Relaxed structures: AlBNP

The amount of C in AlBNP was varied, by putting it in place of one N atom in cells of 32 and 16 atoms. In each cell the atoms and the lattice relaxed.

AlBNP (Pmm2), relaxed in r2SCAN (VASP):
{"group": "Pmm2", "cell": {"a": 2.802, "b": 3.336, "c": 4.771}, "sites": [["Al", "1a", 0, 0, 0.9167], ["B", "1d", 0.5, 0.5, 0.5464], ["N", "1b", 0, 0.5, 0.724], ["P", "1c", 0.5, 0, 0.3129]]}

C substituting for N in AlBNP (Pmm2), 12.5% C, relaxed in r2SCAN (VASP) (doubtful: the cells may differ in a second way, such as a distortion that only some of them made, so their differences needn't come from the stated change):
{"group": "Fmm2", "cell": {"a": 11.154, "b": 13.253, "c": 9.766}, "sites": [["Al", "8c", 0, 0.124, 0.8197], ["Al", "8c", 0, 0.1265, 0.347], ["Al", "16e", 0.2363, 0.1251, 0.8338], ["B", "8d", 0.1204, 0, 0.1595], ["B", "8d", 0.1298, 0, 0.6388], ["B", "16e", 0.1252, 0.2483, 0.6489], ["C", "4a", 0, 0, 0.7193], ["N", "4a", 0, 0, 0.2491], ["N", "8b", 0.25, 0.25, 0.2356], ["N", "8c", 0, 0.2476, 0.2369], ["N", "8d", 0.246, 0, 0.2358], ["P", "16e", 0.1048, 0.124, 0.0389], ["P", "16e", 0.1398, 0.127, 0.5247]]}

C substituting for N in AlBNP (Pmm2), 12.5% C, relaxed in PBEsol (GPAW) (doubtful: the cells may differ in a second way, such as a distortion that only some of them made, so their differences needn't come from the stated change):
{"group": "Fmm2", "cell": {"a": 11.039, "b": 13.358, "c": 9.744}, "sites": [["Al", "8c", 0, 0.1235, 0.8232], ["Al", "8c", 0, 0.1265, 0.343], ["Al", "16e", 0.2405, 0.125, 0.8328], ["B", "8d", 0.1212, 0, 0.157], ["B", "8d", 0.1299, 0, 0.6414], ["B", "16e", 0.125, 0.2486, 0.6493], ["C", "4a", 0, 0, 0.7213], ["N", "4a", 0, 0, 0.2449], ["N", "8b", 0.25, 0.25, 0.2347], ["N", "8c", 0, 0.2491, 0.2356], ["N", "8d", 0.2467, 0, 0.2344], ["P", "16e", 0.1091, 0.1246, 0.0387], ["P", "16e", 0.1379, 0.1265, 0.528]]}

C substituting for N in AlBNP (Pmm2), 25% C, relaxed in r2SCAN (VASP):
{"group": "Fmm2", "cell": {"a": 6.523, "b": 11.386, "c": 9.746}, "sites": [["Al", "8b", 0.25, 0.25, 0.2884], ["Al", "8d", 0.2486, 0, 0.7846], ["B", "8c", 0, 0.1233, 0.9785], ["B", "8c", 0, 0.1266, 0.4768], ["C", "4a", 0, 0, 0.3901], ["N", "4a", 0, 0, 0.8897], ["N", "8c", 0, 0.2451, 0.8895], ["P", "16e", 0.2482, 0.1267, 0.5962]]}

C substituting for N in AlBNP (Pmm2), 25% C, relaxed in PBEsol (GPAW):
{"group": "Fmm2", "cell": {"a": 6.618, "b": 11.113, "c": 9.794}, "sites": [["Al", "8b", 0.25, 0.25, 0.2918], ["Al", "8d", 0.2491, 0, 0.7872], ["B", "8c", 0, 0.1232, 0.9771], ["B", "8c", 0, 0.128, 0.4752], ["C", "4a", 0, 0, 0.391], ["N", "4a", 0, 0, 0.8911], ["N", "8c", 0, 0.2454, 0.8911], ["P", "16e", 0.2479, 0.1272, 0.5933]]}
